Relaxed structures: Mg4IrCu

Films of Mg4IrCu were cut with (110) or (101) faces. Each has the bulk's composition, and bare surfaces. The in-plane lattice was held at the bulk's, and all atoms relaxed.

Mg4IrCu (P4/mmm), relaxed in r2SCAN:
{"group": "P4/mmm", "cell": {"a": 3.208, "c": 9.899}, "sites": [["Cu", "1d", 0.5, 0.5, 0.5], ["Ir", "1a", 0, 0, 0], ["Mg", "2g", 0, 0, 0.3496], ["Mg", "2h", 0.5, 0.5, 0.1421]]}

Mg4IrCu (P4/mmm), relaxed in PBEsol:
{"group": "P4/mmm", "cell": {"a": 3.198, "c": 9.885}, "sites": [["Cu", "1d", 0.5, 0.5, 0.5], ["Ir", "1a", 0, 0, 0], ["Mg", "2g", 0, 0, 0.3499], ["Mg", "2h", 0.5, 0.5, 0.1427]]}

The (110) surface of Mg4IrCu (P4/mmm), 9.1 Å film, relaxed in r2SCAN:
24
Lattice="9.9003 0 0 0 4.5362 0 0 0 19.7968" pbc="T T F"
Mg 1.406 0 6.432
Mg 8.495 0 6.432
Mg 3.373 2.268 6.4
Mg 6.527 2.268 6.4
Ir 0 2.268 6.614
Cu 4.95 0 6.757
Cu 4.95 2.268 8.558
Ir 0 0 8.791
Mg 3.45 0 8.832
Mg 6.45 0 8.832
Mg 1.418 2.268 8.763
Mg 8.482 2.268 8.763
Mg 1.418 0 11.034
Mg 8.482 0 11.034
Ir 0 2.268 11.006
Mg 3.45 2.268 10.964
Mg 6.45 2.268 10.964
Cu 4.95 0 11.239
Cu 4.95 2.268 13.04
Ir 0 0 13.182
Mg 3.373 0 13.396
Mg 6.527 0 13.396
Mg 1.406 2.268 13.364
Mg 8.495 2.268 13.364

The (110) surface of Mg4IrCu (P4/mmm), 9.1 Å film, relaxed in PBEsol:
24
Lattice="9.8837 0 0 0 4.5231 0 0 0 19.7968" pbc="T T F"
Mg 1.402 0 6.412
Mg 8.481 0 6.412
Mg 3.359 2.262 6.386
Mg 6.525 2.262 6.386
Ir 0 2.262 6.64
Cu 4.942 0 6.762
Cu 4.942 2.262 8.529
Ir 0 0 8.776
Mg 3.449 0 8.835
Mg 6.435 0 8.835
Mg 1.422 2.262 8.78
Mg 8.461 2.262 8.78
Mg 1.422 0 11.017
Mg 8.461 0 11.017
Ir 0 2.262 11.021
Mg 3.449 2.262 10.962
Mg 6.435 2.262 10.962
Cu 4.942 0 11.267
Cu 4.942 2.262 13.034
Ir 0 0 13.156
Mg 3.359 0 13.411
Mg 6.525 0 13.411
Mg 1.402 2.262 13.385
Mg 8.481 2.262 13.385

The (101) surface of Mg4IrCu (P4/mmm), 9.1 Å film, relaxed in r2SCAN:
18
Lattice="10.4069 0 0 0 3.2076 0 0 0 21.2697" pbc="T T F"
Mg 7.752 0 6.147
Mg 0.269 1.604 6.195
Cu 5.745 1.604 6.995
Ir 9.823 0 7.95
Mg 2.063 0 8.555
Mg 7.765 1.604 8.645
Mg 4.983 0 9.062
Mg 0.026 1.604 9.986
Ir 8.415 0 10.635
Cu 3.211 1.604 10.635
Mg 6.397 1.604 11.284
Mg 1.44 0 12.207
Mg 9.065 1.604 12.625
Mg 4.36 0 12.714
Ir 7.007 0 13.32
Cu 0.677 1.604 14.274
Mg 9.078 0 15.123
Mg 6.154 1.604 15.075

The (101) surface of Mg4IrCu (P4/mmm), 9.1 Å film, relaxed in PBEsol:
18
Lattice="10.3883 0 0 0 3.1983 0 0 0 21.2697" pbc="T T F"
Mg 7.726 0 6.154
Mg 0.255 1.599 6.208
Cu 5.717 1.599 7.003
Ir 9.788 0 7.979
Mg 2.058 0 8.534
Mg 7.732 1.599 8.649
Mg 4.952 0 9.051
Mg 0.044 1.599 10.002
Ir 8.4 0 10.635
Cu 3.206 1.599 10.635
Mg 6.367 1.599 11.267
Mg 1.46 0 12.219
Mg 9.068 1.599 12.621
Mg 4.353 0 12.736
Ir 7.012 0 13.29
Cu 0.694 1.599 14.267
Mg 9.074 0 15.116
Mg 6.156 1.599 15.061
